Relaxed structures: Hf3TaFe4

In Hf3TaFe4, every Ta atom was replaced by Ti, V or Nb. Each began in the structure of Hf3TaFe4, and the atoms and the lattice relaxed within its symmetry.

Hf3TaFe4 (P4/mmm), spin-polarized, relaxed in PBEsol (VASP):
{"group": "P4/mmm", "cell": {"a": 3.073, "c": 12.323}, "sites": [["Fe", "2h", 0.5, 0.5, 0.1265], ["Fe", "2h", 0.5, 0.5, 0.382], ["Hf", "1a", 0, 0, 0], ["Hf", "2g", 0, 0, 0.252], ["Ta", "1b", 0, 0, 0.5]]}

Hf3TaFe4 (P4/mmm), spin-polarized, relaxed in WC (GPAW):
{"group": "P4/mmm", "cell": {"a": 3.088, "c": 12.392}, "sites": [["Fe", "2h", 0.5, 0.5, 0.1267], ["Fe", "2h", 0.5, 0.5, 0.3825], ["Hf", "1a", 0, 0, 0], ["Hf", "2g", 0, 0, 0.2522], ["Ta", "1b", 0, 0, 0.5]]}

Hf3TiFe4 (P4/mmm), relaxed in WC (GPAW):
{"group": "P4/mmm", "cell": {"a": 3.067, "c": 12.262}, "sites": [["Fe", "2h", 0.5, 0.5, 0.1279], ["Fe", "2h", 0.5, 0.5, 0.3844], ["Hf", "1a", 0, 0, 0], ["Hf", "2g", 0, 0, 0.2554], ["Ti", "1b", 0, 0, 0.5]]}

Hf3TiFe4 (P4/mmm), relaxed in r2SCAN (our DFT code):
{"group": "P4/mmm", "cell": {"a": 3.08, "c": 12.317}, "sites": [["Fe", "2h", 0.5, 0.5, 0.1277], ["Fe", "2h", 0.5, 0.5, 0.3838], ["Hf", "1a", 0, 0, 0], ["Hf", "2g", 0, 0, 0.2552], ["Ti", "1b", 0, 0, 0.5]]}

Hf3VFe4 (P4/mmm), spin-polarized, relaxed in WC (GPAW):
{"group": "P4/mmm", "cell": {"a": 3.048, "c": 12.231}, "sites": [["Fe", "2h", 0.5, 0.5, 0.1292], ["Fe", "2h", 0.5, 0.5, 0.3905], ["Hf", "1a", 0, 0, 0], ["Hf", "2g", 0, 0, 0.2578], ["V", "1b", 0, 0, 0.5]]}

Hf3VFe4 (P4/mmm), spin-polarized, relaxed in r2SCAN (our DFT code) (doubtful):
{"group": "P4/mmm", "cell": {"a": 3.093, "c": 12.56}, "sites": [["Fe", "2h", 0.5, 0.5, 0.1274], ["Fe", "2h", 0.5, 0.5, 0.3901], ["Hf", "1a", 0, 0, 0], ["Hf", "2g", 0, 0, 0.2522], ["V", "1b", 0, 0, 0.5]]}

Hf3NbFe4 (P4/mmm), spin-polarized, relaxed in WC (GPAW):
{"group": "P4/mmm", "cell": {"a": 3.089, "c": 12.388}, "sites": [["Fe", "2h", 0.5, 0.5, 0.1265], ["Fe", "2h", 0.5, 0.5, 0.3821], ["Hf", "1a", 0, 0, 0], ["Hf", "2g", 0, 0, 0.2524], ["Nb", "1b", 0, 0, 0.5]]}
